Relaxed structures: WPBr

In WPBr, every Br atom was replaced by Cl or I. Each began in the structure of WPBr, and the atoms and the lattice relaxed within its symmetry.

WPBr (P-6m2), unstable to distortion according to a learned potential, relaxed in PBE+D3(BJ) (GPAW):
{"group": "P-6m2", "cell": {"a": 3.169, "c": 12.273}, "sites": [["Br", "2i", "2/3", "1/3", 0.3442], ["P", "2g", 0, 0, 0.1323], ["W", "1b", 0, 0, 0.5], ["W", "1e", "2/3", "1/3", 0]]}

WPCl (P-6m2), unstable to distortion according to a learned potential, relaxed in PBE+D3(BJ) (GPAW):
{"group": "P-6m2", "cell": {"a": 3.011, "c": 12.903}, "sites": [["Cl", "2i", "2/3", "1/3", 0.3583], ["P", "2g", 0, 0, 0.1373], ["W", "1b", 0, 0, 0.5], ["W", "1e", "2/3", "1/3", 0]]}

WPI (P-6m2), unstable to distortion according to a learned potential, relaxed in PBE+D3(BJ) (GPAW) (doubtful):
{"group": "P-6m2", "cell": {"a": 3.34, "c": 12.218}, "sites": [["I", "2i", "2/3", "1/3", 0.3334], ["P", "2g", 0, 0, 0.1221], ["W", "1b", 0, 0, 0.5], ["W", "1e", "2/3", "1/3", 0]]}

WPCl (P-6m2), held on the lattice of WPBr, relaxed in PBE+D3(BJ) (GPAW):
{"group": "P-6m2", "cell": {"a": 3.169, "c": 12.273}, "sites": [["Cl", "2i", "2/3", "1/3", 0.3572], ["P", "2g", 0, 0, 0.1341], ["W", "1b", 0, 0, 0.5], ["W", "1e", "2/3", "1/3", 0]]}
